Relaxed structures: Cd2SSe

Films of Cd2SSe with (11-20) faces were cut to different thicknesses. Each has the bulk's composition, and bare surfaces. Indices refer to the conventional cell of the ordered crystal (R-3m). On the cubic axes of the simpler crystal in which S and Se aren't told apart, (11-20) is of the type {110}. The in-plane lattice was held at the bulk's, and all atoms relaxed.

The (11-20) surface of Cd2SSe (R-3m), 7.9 Å film, relaxed in PBE (GPAW):
16
Lattice="6.8769 -0.0002 0 -2.2835 6.473 0 0 0 18.9593" pbc="T T F"
Se 3.438 0 6.239
S -1.142 3.236 6.504
Cd 1.092 1.639 6.819
Cd 3.501 4.834 6.819
Cd 4.608 1.563 8.087
Cd -0.015 4.91 8.087
S 0 0 8.432
Se 2.297 3.236 8.594
Se 3.438 0 10.365
S -1.142 3.236 10.527
Cd 1.127 1.673 10.873
Cd 3.466 4.8 10.873
Cd 4.643 1.598 12.141
Cd -0.049 4.875 12.141
S 0 0 12.455
Se 2.297 3.236 12.721
